Relaxed structures from a DFT study of interstitial C in AlF3 (R-3c)

They can include metastable forms and reference structures, such as a clean host or a free molecule. Learned potentials proposed many of the starting structures, and made any amorphous part.

A periodic cell (Al16CF48, charge +2), relaxed in r2SCAN:
65
Lattice="-4.884 -8.4593 0 -9.768 0 0 -4.884 -2.8198 -8.323" pbc="T T T"
Al -14.622 -11.217 -8.31
F -16.025 -8.182 -7.369
F -11.566 -5.772 -7.414
F -8.706 -3.863 -7.35
F -14.057 -9.858 -7.345
F -9.295 -9.871 -7.253
F -11.162 -8.193 -7.337
F -13.584 -7.362 -7.264
F -8.705 -7.399 -7.276
F -6.887 -5.659 -7.283
F -13.476 -3.851 -7.313
F -6.2 -3.215 -7.222
F -11.135 -3.132 -7.145
Al -12.081 -4.467 -6.455
Al -14.593 -8.524 -6.339
Al -9.735 -8.436 -6.25
Al -7.319 -4.23 -6.266
F -13.28 -5.33 -5.374
F -15.598 -9.694 -5.335
F -15.188 -7.235 -5.25
F -8.417 -5.222 -5.273
F -10.788 -9.397 -5.163
F -8.26 -8.853 -5.182
F -13.242 -8.792 -5.181
F -10.161 -7 -5.25
F -5.946 -4.727 -5.154
F -7.648 -2.805 -5.206
F -10.929 -4.543 -5.132
F -4.55 -2.838 -5.1
Al -14.689 -5.88 -4.331
C -3.58 -2.823 -4.282
Al -12.194 -9.843 -4.153
Al -16.86 -9.74 -4.153
Al -9.743 -5.625 -4.159
F -3.815 -3.875 -3.399
F -8.638 -6.698 -3.222
F -13.551 -6.608 -3.227
F -11.769 -8.467 -3.069
F -6.751 -8.392 -3.136
F -11.118 -6.008 -3.097
F -6.165 -5.96 -3.061
F -9.336 -4.214 -3.13
F -6.246 -2.52 -3.101
F -11.133 -2.39 -3.072
F -8.699 -1.761 -3.099
F -4.01 -1.63 -3.033
Al -12.174 -7.019 -2.075
Al -7.301 -7.043 -2.083
Al -9.696 -2.821 -2.046
Al -5.003 -2.679 -1.846
F -8.388 -8.174 -1.167
F -13.252 -8.04 -1.087
F -7.815 -5.683 -1.075
F -12.652 -5.565 -1.116
F -5.842 -4.035 -1.145
F -10.77 -3.857 -1.054
F -5.943 -7.398 -0.976
F -10.801 -7.344 -0.957
F -8.251 -3.19 -1.035
F -3.512 -3.097 -1.012
F -10.094 -1.415 -0.997
F -5.502 -1.347 -0.904
Al -7.298 -4.353 -0.053
Al -14.615 -8.433 0
Al -12.18 -4.231 -0.011

A periodic cell (Al16CF48, charge +4), relaxed in r2SCAN:
65
Lattice="-4.884 -8.4593 0 -9.768 0 0 -4.884 -2.8198 -8.323" pbc="T T T"
F -16.131 -8.244 -7.392
F -8.973 -7.13 -7.392
F -11.419 -5.678 -7.383
F -8.908 -4.216 -7.397
F -14.117 -9.91 -7.349
F -9.355 -9.822 -7.268
F -11.306 -8.147 -7.27
F -13.702 -7.279 -7.341
F -13.575 -3.864 -7.282
F -6.315 -3.252 -7.291
F -6.857 -5.748 -7.211
F -11.21 -3.13 -7.196
Al -14.66 -8.485 -6.422
Al -12.179 -4.404 -6.376
Al -9.833 -8.448 -6.253
Al -7.281 -4.283 -6.218
F -15.605 -9.661 -5.383
F -13.276 -8.658 -5.314
F -15.27 -7.206 -5.294
F -13.274 -5.363 -5.315
F -7.699 -2.788 -5.255
F -10.81 -9.476 -5.177
F -8.282 -8.842 -5.204
F -10.182 -7.018 -5.247
F -8.393 -5.249 -5.231
F -10.925 -4.517 -5.151
F -5.883 -4.639 -5.139
F -4.159 -2.819 -4.911
Al -12.345 -9.717 -4.327
Al -14.728 -5.897 -4.306
Al -16.814 -9.564 -4.181
Al -9.78 -5.631 -4.134
C -4.492 -2.844 -3.612
F -5.782 -2.717 -3.383
F -11.232 -2.419 -3.257
F -13.637 -6.702 -3.216
F -8.698 -6.731 -3.198
F -9.348 -4.202 -3.156
F -8.706 -1.767 -3.202
F -11.817 -8.523 -3.122
F -6.72 -8.341 -3.082
F -11.203 -6.012 -3.141
F -6.234 -5.917 -3.064
F -4.069 -3.991 -3.104
F -3.847 -1.776 -3.066
Al -12.243 -7.04 -2.109
Al -7.34 -7.009 -2.056
Al -9.707 -2.788 -2.125
F -8.389 -8.198 -1.119
F -13.271 -8.054 -1.064
F -7.917 -5.661 -1.087
F -12.685 -5.556 -1.116
F -10.694 -3.872 -1.111
F -8.24 -3.114 -1.073
F -10.159 -1.386 -1.105
F -10.836 -7.343 -1.042
F -5.834 -4.004 -0.958
F -5.978 -7.331 -0.945
F -3.353 -3.045 -0.921
F -5.446 -1.445 -0.924
Al -9.832 -8.381 -0.073
Al -7.406 -4.345 -0.097
Al -12.054 -4.246 -0.094
Al -4.848 -2.855 -0.055
Al -4.905 -8.434 -0.025

A periodic cell (Al16CF48), relaxed in r2SCAN:
65
Lattice="-4.884 -8.4593 0 -9.768 0 0 -4.884 -2.8198 -8.323" pbc="T T T"
F -13.597 -4.003 -7.424
F -14.206 -9.87 -7.283
F -9.288 -9.872 -7.277
F -16.059 -8.124 -7.284
F -11.157 -8.143 -7.336
F -13.609 -7.389 -7.273
F -8.729 -7.378 -7.286
F -11.695 -5.699 -7.314
F -6.877 -5.642 -7.294
F -8.715 -3.881 -7.287
F -11.164 -3.175 -7.298
F -6.251 -3.183 -7.255
Al -9.745 -8.429 -6.252
Al -12.17 -4.326 -6.314
Al -14.632 -8.462 -6.24
Al -7.301 -4.243 -6.241
F -15.643 -9.519 -5.197
F -10.809 -9.434 -5.225
F -13.218 -8.8 -5.187
F -8.329 -8.698 -5.161
F -15.078 -7.083 -5.174
F -10.194 -7.019 -5.228
F -13.209 -5.405 -5.234
F -8.335 -5.303 -5.221
F -5.923 -4.662 -5.178
F -10.758 -4.582 -5.206
C -12.837 -2.823 -5.198
F -7.694 -2.82 -5.202
F -4.377 -2.816 -5.204
Al -12.186 -9.858 -4.163
Al -14.63 -5.672 -4.15
Al -9.747 -5.64 -4.165
Al -7.283 -9.777 -4.085
F -6.25 -2.459 -3.15
F -11.765 -8.459 -3.11
F -6.809 -8.401 -3.088
F -13.619 -6.718 -3.105
F -8.722 -6.712 -3.134
F -11.173 -5.98 -3.116
F -6.281 -5.956 -3.075
F -9.322 -4.233 -3.122
F -4.401 -4.228 -3.129
F -11.166 -2.466 -3.098
F -8.717 -1.765 -3.121
F -3.83 -1.637 -2.979
Al -12.178 -7.05 -2.076
Al -7.304 -7.028 -2.058
Al -9.738 -2.821 -2.079
Al -4.852 -2.809 -2.07
F -5.88 -3.915 -1.086
F -10.189 -1.39 -1.08
F -13.196 -8.11 -1.045
F -8.313 -8.124 -1.048
F -10.744 -7.392 -1.044
F -5.886 -7.368 -0.991
F -12.599 -5.642 -1.038
F -7.775 -5.64 -1.04
F -10.747 -3.894 -1.041
F -8.311 -3.16 -1.037
F -3.429 -3.173 -1.034
F -5.306 -1.435 -0.999
Al -7.303 -4.253 -0.024
Al -12.178 -4.232 -0.002
Al -9.736 -0.013 -0.011
Al -4.855 -0.003 -0.002

A periodic cell (Al16CF48, charge -2), relaxed in r2SCAN:
65
Lattice="-4.884 -8.4593 0 -9.768 0 0 -4.884 -2.8198 -8.323" pbc="T T T"
Al -17.06 -7.136 -8.278
Al -12.155 -7.01 -8.241
F -9.526 -9.841 -7.601
F -13.685 -4.027 -7.498
F -6.299 -3.268 -7.362
F -11.124 -3.102 -7.353
F -14.129 -9.858 -7.289
F -15.988 -8.186 -7.283
F -11.277 -8.098 -7.301
F -13.668 -7.325 -7.284
F -6.912 -5.713 -7.265
F -11.794 -5.53 -7.273
F -8.71 -3.878 -7.306
F -8.606 -7.667 -7.184
Al -7.302 -4.259 -6.264
Al -12.274 -4.009 -6.257
Al -14.549 -8.46 -6.223
Al -9.071 -9.096 -6.076
C -12.992 -2.351 -5.494
F -7.587 -2.786 -5.258
F -10.624 -9.404 -5.197
F -13.101 -8.787 -5.217
F -14.982 -7.075 -5.173
F -10.239 -6.956 -5.183
F -13.212 -5.244 -5.201
F -8.373 -5.223 -5.228
F -5.98 -4.743 -5.198
F -10.808 -4.439 -5.185
F -15.512 -9.503 -5.15
F -4.529 -2.969 -4.996
F -8.066 -8.249 -4.88
Al -12.053 -9.839 -4.214
Al -14.597 -5.619 -4.163
Al -9.818 -5.626 -4.231
Al -17.019 -9.818 -4.095
F -8.637 -1.793 -3.174
F -11.701 -8.446 -3.13
F -13.593 -6.728 -3.144
F -8.756 -6.646 -3.089
F -6.27 -5.991 -3.126
F -11.212 -5.908 -3.093
F -9.301 -4.249 -3.139
F -11.115 -2.524 -3.132
F -6.223 -2.446 -3.119
F -6.765 -8.488 -2.987
F -4.431 -4.311 -2.978
F -3.748 -1.69 -2.872
Al -12.165 -7.055 -2.109
Al -7.32 -7.006 -2.095
Al -9.7 -2.86 -2.118
Al -4.828 -2.821 -2.043
F -10.198 -1.434 -1.166
F -13.185 -8.169 -1.132
F -10.723 -7.367 -1.072
F -5.905 -7.43 -1.11
F -7.732 -5.595 -1.068
F -8.312 -8.091 -1.045
F -12.594 -5.693 -1.028
F -10.761 -3.908 -1.03
F -5.903 -3.828 -1.04
F -8.313 -3.166 -1.046
F -5.281 -1.4 -1.014
F -3.469 -3.24 -0.918
Al -9.773 -0.067 -0.111
Al -9.717 -8.436 -0.016

A periodic cell (Al16CF48, charge -1, atomic moments summing to 0.5 μB), relaxed in r2SCAN:
65
Lattice="-4.884 -8.4593 0 -9.768 0 0 -4.884 -2.8198 -8.323" pbc="T T T"
Al -14.606 -2.835 -8.302
F -13.62 -4.04 -7.446
F -14.203 -9.875 -7.284
F -9.313 -9.84 -7.303
F -16.06 -8.126 -7.287
F -11.148 -8.118 -7.324
F -13.612 -7.407 -7.282
F -8.729 -7.365 -7.295
F -11.726 -5.674 -7.295
F -6.874 -5.641 -7.303
F -8.699 -3.885 -7.29
F -11.14 -3.203 -7.33
F -6.269 -3.18 -7.266
Al -12.204 -4.265 -6.258
Al -14.634 -8.47 -6.232
Al -9.726 -8.433 -6.237
Al -7.291 -4.244 -6.239
F -15.605 -9.513 -5.18
F -10.826 -9.397 -5.219
F -13.207 -8.795 -5.188
F -15.085 -7.094 -5.174
F -10.204 -7.006 -5.23
F -13.209 -5.492 -5.25
F -8.323 -5.307 -5.218
F -5.941 -4.702 -5.184
F -10.716 -4.589 -5.228
C -12.835 -2.822 -5.2
F -7.691 -2.821 -5.202
F -4.484 -2.822 -5.2
F -8.331 -8.606 -5.144
Al -12.176 -9.858 -4.166
Al -14.611 -5.668 -4.165
Al -9.75 -5.632 -4.172
Al -7.321 -9.835 -4.143
F -11.762 -8.461 -3.1
F -6.842 -8.426 -3.108
F -13.618 -6.732 -3.096
F -8.729 -6.692 -3.119
F -11.177 -5.978 -3.118
F -6.271 -5.983 -3.087
F -4.428 -4.262 -3.098
F -9.321 -4.226 -3.123
F -6.268 -2.463 -3.14
F -11.146 -2.438 -3.065
F -8.706 -1.76 -3.122
F -3.855 -1.6 -2.954
Al -12.176 -7.051 -2.074
Al -7.292 -7.049 -2.073
Al -9.74 -2.809 -2.079
Al -4.839 -2.807 -2.1
F -10.734 -7.387 -1.052
F -5.874 -3.89 -1.074
F -10.177 -1.385 -1.072
F -13.182 -8.105 -1.029
F -8.312 -8.115 -1.04
F -5.876 -7.393 -1.005
F -12.592 -5.642 -1.038
F -7.73 -5.641 -1.04
F -10.737 -3.899 -1.034
F -8.311 -3.168 -1.046
F -3.419 -3.178 -1.046
F -5.296 -1.44 -1.006
Al -12.176 -4.231 -0.005
Al -7.292 -4.232 -0.008
Al -4.855 -0.015 -0.003

A periodic cell (Al16CF48, charge +1, atomic moments summing to 0.7 μB), relaxed in r2SCAN:
65
Lattice="-4.884 -8.4593 0 -9.768 0 0 -4.884 -2.8198 -8.323" pbc="T T T"
F -11.158 -8.17 -7.359
F -13.545 -3.96 -7.384
F -14.201 -9.866 -7.286
F -9.276 -9.894 -7.25
F -16.044 -8.117 -7.285
F -13.591 -7.372 -7.255
F -8.712 -7.398 -7.268
F -11.626 -5.743 -7.341
F -6.882 -5.643 -7.296
F -8.719 -3.872 -7.291
F -11.171 -3.165 -7.255
F -6.222 -3.198 -7.244
Al -12.104 -4.402 -6.384
Al -9.761 -8.423 -6.268
Al -14.624 -8.461 -6.25
Al -7.31 -4.247 -6.247
F -15.684 -9.552 -5.216
F -10.81 -9.422 -5.224
F -13.24 -8.817 -5.177
F -8.324 -8.813 -5.155
F -15.059 -7.089 -5.165
F -10.177 -7.014 -5.236
F -13.206 -5.291 -5.245
F -8.362 -5.287 -5.234
F -5.927 -4.68 -5.18
F -10.807 -4.548 -5.18
C -13.04 -2.823 -5.2
F -7.673 -2.822 -5.2
F -4.503 -2.822 -5.2
Al -12.193 -9.855 -4.156
Al -9.741 -5.64 -4.154
Al -14.646 -5.678 -4.135
Al -7.219 -9.699 -4.018
F -8.701 -6.728 -3.155
F -4.39 -4.208 -3.153
F -6.225 -2.445 -3.154
F -11.767 -8.458 -3.109
F -6.741 -8.358 -3.062
F -13.6 -6.7 -3.127
F -11.157 -5.983 -3.112
F -6.281 -5.93 -3.051
F -9.316 -4.235 -3.12
F -11.168 -2.475 -3.149
F -8.716 -1.77 -3.108
F -3.78 -1.68 -3.024
Al -12.174 -7.047 -2.076
Al -9.728 -2.83 -2.074
Al -7.308 -7 -2.039
Al -4.858 -2.82 -2.049
F -13.213 -8.108 -1.06
F -8.308 -8.132 -1.062
F -10.756 -3.885 -1.056
F -5.888 -3.943 -1.107
F -10.186 -1.394 -1.077
F -10.754 -7.399 -1.029
F -5.896 -7.34 -0.967
F -12.601 -5.641 -1.039
F -7.831 -5.64 -1.04
F -8.308 -3.151 -1.019
F -3.439 -3.174 -1.026
F -5.302 -1.43 -1.002
Al -14.628 -8.461 -0.031
Al -9.729 -8.452 -0.006
Al -7.307 -4.281 -0.043
Al -12.174 -4.235 -0.003

A periodic cell (Al16CF48, charge +3, atomic moments summing to 0.7 μB), relaxed in r2SCAN:
65
Lattice="-4.884 -8.4593 0 -9.768 0 0 -4.884 -2.8198 -8.323" pbc="T T T"
Al -14.619 -11.186 -8.322
F -13.983 -9.8 -7.43
F -15.982 -8.153 -7.391
F -11.548 -5.754 -7.443
F -13.502 -3.915 -7.374
F -11.242 -8.206 -7.257
F -8.704 -7.45 -7.266
F -6.925 -5.66 -7.298
F -8.72 -3.827 -7.349
F -9.295 -9.898 -7.218
F -13.632 -7.219 -7.247
F -6.205 -3.226 -7.24
F -11.155 -3.116 -7.163
Al -12.105 -4.459 -6.468
Al -14.511 -8.483 -6.406
Al -9.758 -8.466 -6.255
Al -7.324 -4.223 -6.274
F -15.403 -9.74 -5.448
F -13.266 -5.34 -5.336
F -8.417 -5.209 -5.273
F -13.146 -8.745 -5.249
F -15.213 -7.306 -5.2
F -10.109 -7.049 -5.226
F -5.923 -4.728 -5.189
F -10.933 -4.556 -5.162
F -7.619 -2.794 -5.199
F -10.677 -9.469 -5.09
F -8.114 -8.947 -5.149
F -4.251 -2.905 -5.128
Al -14.707 -5.892 -4.324
Al -12.177 -9.829 -4.167
Al -16.519 -9.423 -4.231
Al -9.748 -5.625 -4.17
C -3.705 -2.984 -3.972
F -13.582 -6.656 -3.226
F -8.618 -6.675 -3.219
F -9.382 -4.184 -3.153
F -4.159 -4.042 -3.239
F -11.2 -2.323 -3.246
F -3.918 -1.878 -3.206
F -8.736 -1.736 -3.16
F -11.771 -8.479 -3.064
F -11.129 -6.013 -3.114
F -6.613 -8.281 -3.034
F -6.188 -5.894 -3.046
F -6.242 -2.531 -3.037
Al -12.185 -7.019 -2.081
Al -9.709 -2.798 -2.077
Al -7.316 -6.964 -2.025
Al -5.176 -2.785 -1.672
F -8.393 -8.188 -1.218
F -13.262 -8.029 -1.082
F -12.662 -5.551 -1.13
F -5.908 -4.19 -1.076
F -10.854 -3.787 -1.133
F -8.263 -3.17 -1.057
F -10.146 -1.367 -1.091
F -10.803 -7.319 -0.964
F -7.927 -5.657 -1.023
F -3.606 -3.092 -0.995
F -5.967 -7.309 -0.901
F -5.509 -1.308 -0.937
Al -14.63 -8.431 -0.013
Al -7.357 -4.349 -0.007
Al -12.191 -4.235 -0.014

A periodic cell (Al16CF48, charge +4), relaxed in r2SCAN:
65
Lattice="-4.884 -8.4593 0 -9.768 0 0 -4.884 -2.8198 -8.323" pbc="T T T"
F -16.096 -8.153 -7.413
F -6.68 -5.655 -7.419
F -11.214 -3.217 -7.38
F -14.301 -9.919 -7.332
F -9.213 -9.793 -7.284
F -11.134 -8.075 -7.313
F -13.614 -7.441 -7.299
F -8.671 -3.97 -7.337
F -13.853 -3.851 -7.327
F -6.389 -2.803 -7.311
F -11.826 -5.606 -7.228
F -8.697 -7.24 -7.12
Al -7.077 -4.21 -6.648
Al -12.419 -4.163 -6.414
Al -14.699 -8.45 -6.313
Al -9.75 -8.437 -6.264
F -10.877 -9.579 -5.252
F -15.102 -6.975 -5.335
F -6 -4.432 -5.304
F -15.701 -9.466 -5.244
F -13.282 -8.931 -5.218
F -8.359 -5.293 -5.169
F -13.245 -5.219 -5.231
F -12.503 -2.854 -5.243
F -8.417 -8.795 -5.112
F -8.267 -3.129 -5.08
F -10.299 -7.164 -5.038
F -10.212 -4.169 -5.001
C -8.976 -4.257 -4.607
Al -4.958 -5.6 -4.255
Al -17.061 -9.858 -4.167
Al -12.237 -9.779 -4.108
Al -10.326 -7.154 -3.316
F -6.42 -5.942 -3.273
F -8.869 -4.277 -3.3
F -11.709 -8.302 -3.216
F -13.8 -6.771 -3.19
F -11.072 -2.475 -3.171
F -6.36 -2.452 -3.204
F -6.846 -8.473 -3.076
F -8.722 -6.818 -3.088
F -11.455 -5.865 -3.085
F -4.528 -4.255 -3.147
F -3.839 -1.795 -3.146
F -8.73 -1.683 -3.017
Al -7.22 -7.02 -2.074
Al -4.888 -2.831 -2.114
Al -12.549 -6.869 -1.999
Al -9.867 -2.585 -1.887
F -10.714 -7.313 -1.397
F -10.828 -3.903 -1.174
F -5.298 -1.315 -1.174
F -13.187 -8.168 -1.052
F -5.747 -7.166 -1.098
F -7.732 -5.594 -1.106
F -5.952 -3.781 -1.052
F -8.267 -8.091 -1.018
F -12.904 -5.584 -0.954
F -8.446 -3.106 -0.988
F -3.483 -3.119 -1.009
F -10.396 -1.214 -0.971
Al -4.897 -8.263 -0.018
Al -7.331 -4.219 -0.005
Al -2.478 -4.222 -0.019
Al -4.847 -0.026 -0.044

A periodic cell (Al16CF48, charge +2), relaxed in r2SCAN:
65
Lattice="-4.884 -8.4593 0 -9.768 0 0 -4.884 -2.8198 -8.323" pbc="T T T"
Al -14.662 -2.852 -8.311
Al -9.775 -2.867 -8.283
C -12.425 -7.754 -8.134
F -11.701 -8.588 -7.353
F -13.617 -7.503 -7.394
F -8.853 -7.457 -7.384
F -14.198 -9.911 -7.303
F -16.083 -8.197 -7.279
F -6.962 -5.734 -7.255
F -8.773 -3.97 -7.325
F -13.571 -3.921 -7.315
F -6.291 -3.253 -7.276
F -9.388 -9.878 -7.249
F -11.183 -3.13 -7.2
F -11.518 -5.531 -7.112
Al -14.714 -8.605 -6.191
Al -7.329 -4.292 -6.247
Al -9.598 -8.505 -6.14
Al -12.217 -4.175 -6.123
F -13.212 -8.815 -5.251
F -10.168 -7.056 -5.274
F -13.23 -5.409 -5.315
F -7.71 -2.837 -5.263
F -15.625 -9.718 -5.195
F -10.734 -9.493 -5.201
F -8.172 -8.745 -5.18
F -15.086 -7.151 -5.24
F -8.377 -5.296 -5.19
F -5.916 -4.671 -5.198
F -12.757 -2.796 -5.165
F -10.822 -4.499 -5.032
Al -14.64 -5.736 -4.215
Al -7.326 -1.45 -4.206
Al -9.759 -5.647 -4.125
Al -12.158 -1.457 -4.143
F -4.281 -4.263 -3.331
F -8.831 -1.794 -3.271
F -13.63 -6.765 -3.159
F -6.248 -2.544 -3.18
F -11.82 -8.56 -3.107
F -6.757 -8.547 -3.129
F -8.703 -6.759 -3.121
F -11.155 -6.095 -3.119
F -6.29 -6.034 -3.074
F -11.272 -2.595 -3.102
F -3.874 -1.626 -3.123
F -9.294 -4.281 -3.013
Al -4.696 -2.919 -2.305
Al -7.296 -7.208 -2.137
Al -12.216 -7.118 -2.101
Al -9.794 -2.794 -2.123
F -5.629 -4.113 -1.323
F -8.21 -2.77 -1.169
F -8.389 -8.26 -1.105
F -10.795 -7.57 -1.058
F -12.554 -5.664 -1.082
F -3.364 -3.166 -1.132
F -10.23 -1.38 -1.099
F -13.268 -8.111 -1.038
F -5.977 -7.383 -0.97
F -10.658 -3.871 -0.956
F -8.016 -5.752 -0.861
F -5.565 -1.776 -0.914
Al -6.761 -3.197 -0.406
Al -12.173 -4.272 -0.033

A periodic cell (Al16CF48, charge +1, atomic moments summing to 0.6 μB), relaxed in r2SCAN:
65
Lattice="-4.884 -8.4593 0 -9.768 0 0 -4.884 -2.8198 -8.323" pbc="T T T"
F -6.568 -3.069 -7.489
F -11.169 -8.091 -7.311
F -16.063 -8.038 -7.28
F -13.568 -7.548 -7.339
F -8.76 -7.423 -7.329
F -7.054 -5.581 -7.268
F -14.455 -5.408 -7.347
F -8.958 -3.92 -7.285
F -11.341 -3.154 -7.331
F -14.302 -9.928 -7.209
F -9.421 -9.908 -7.215
F -11.857 -5.609 -7.243
C -14.208 -4.239 -6.859
Al -7.495 -4.13 -6.364
Al -14.644 -8.449 -6.244
Al -9.767 -8.418 -6.235
Al -12.114 -4.221 -6.126
F -5.439 -4.261 -5.628
F -10.137 -6.951 -5.262
F -14.987 -6.933 -5.26
F -7.675 -2.78 -5.253
F -15.671 -9.439 -5.165
F -10.789 -9.43 -5.166
F -13.228 -8.764 -5.17
F -8.337 -8.77 -5.202
F -10.65 -4.481 -5.194
F -12.604 -2.799 -5.174
F -8.226 -5.195 -5.136
F -13.018 -5.356 -4.995
Al -12.204 -9.833 -4.148
Al -7.327 -9.822 -4.142
Al -14.52 -5.699 -4.069
Al -9.734 -5.613 -4.141
F -6.319 -5.921 -3.256
F -8.76 -6.722 -3.158
F -11.205 -6.007 -3.151
F -6.314 -2.486 -3.155
F -8.765 -1.765 -3.171
F -6.9 -8.423 -3.095
F -9.36 -4.238 -3.067
F -4.486 -4.218 -3.143
F -11.2 -2.45 -3.121
F -3.879 -1.719 -3.128
F -11.801 -8.477 -3.039
F -13.673 -6.801 -3.016
Al -7.348 -6.995 -2.121
Al -9.763 -2.787 -2.09
Al -4.892 -2.775 -2.093
Al -12.195 -7.048 -2.036
F -5.878 -7.237 -1.119
F -12.623 -5.598 -1.073
F -7.718 -5.563 -1.14
F -8.309 -3.119 -1.065
F -3.462 -3.119 -1.063
F -10.167 -1.304 -1.105
F -5.345 -1.343 -1.096
F -8.357 -8.04 -1.016
F -10.777 -7.301 -1.01
F -10.79 -3.796 -1.013
F -5.868 -3.828 -1.019
F -13.208 -8.097 -0.908
Al -5.006 -8.333 -0.06
Al -9.838 -8.423 -0.025
Al -7.304 -4.213 -0.027
Al -2.461 -4.199 -0.019

A periodic cell (Al16CF48, charge +3, atomic moments summing to 0.7 μB), relaxed in r2SCAN:
65
Lattice="-4.884 -8.4593 0 -9.768 0 0 -4.884 -2.8198 -8.323" pbc="T T T"
Al -14.615 -11.244 -8.272
C -12.565 -7.813 -8.106
F -11.71 -8.528 -7.418
F -8.822 -7.477 -7.359
F -13.599 -7.389 -7.369
F -13.533 -3.963 -7.373
F -9.395 -9.887 -7.251
F -14.159 -9.835 -7.295
F -16.069 -8.214 -7.26
F -6.952 -5.735 -7.253
F -8.739 -3.905 -7.324
F -6.261 -3.266 -7.271
F -11.585 -5.605 -7.208
F -11.166 -3.178 -7.227
Al -7.31 -4.293 -6.241
Al -14.775 -8.646 -6.114
Al -9.561 -8.523 -6.122
Al -12.225 -4.219 -6.13
F -10.154 -7.081 -5.275
F -13.241 -5.448 -5.329
F -15.62 -9.837 -5.19
F -10.736 -9.496 -5.199
F -13.23 -8.812 -5.237
F -8.136 -8.784 -5.177
F -15.134 -7.189 -5.206
F -8.373 -5.296 -5.205
F -5.9 -4.684 -5.184
F -12.796 -2.851 -5.182
F -7.669 -2.839 -5.231
F -10.825 -4.551 -5.087
Al -14.639 -5.773 -4.215
Al -12.173 -1.53 -4.157
Al -7.322 -1.44 -4.194
Al -9.75 -5.669 -4.143
F -4.29 -4.336 -3.279
F -6.711 -8.626 -3.159
F -13.624 -6.806 -3.17
F -8.812 -1.812 -3.227
F -11.801 -8.572 -3.074
F -8.671 -6.774 -3.14
F -11.15 -6.101 -3.135
F -6.278 -6.048 -3.063
F -11.31 -2.668 -3.109
F -6.26 -2.542 -3.069
F -3.876 -1.661 -3.132
F -9.313 -4.294 -3.037
Al -4.65 -2.975 -2.314
Al -7.252 -7.281 -2.214
Al -12.206 -7.1 -2.096
Al -9.838 -2.828 -2.137
F -5.733 -3.955 -1.174
F -8.356 -8.185 -1.103
F -12.581 -5.653 -1.087
F -3.388 -3.166 -1.102
F -8.274 -2.896 -1.117
F -10.23 -1.394 -1.119
F -13.249 -8.129 -1.041
F -10.785 -7.484 -1.017
F -5.983 -7.382 -0.985
F -10.677 -3.895 -0.952
F -5.48 -1.544 -0.968
F -8.101 -5.602 -0.884
Al -6.721 -2.695 -0.563
Al -12.177 -4.286 -0.009
Al -9.779 -0.037 -0.004
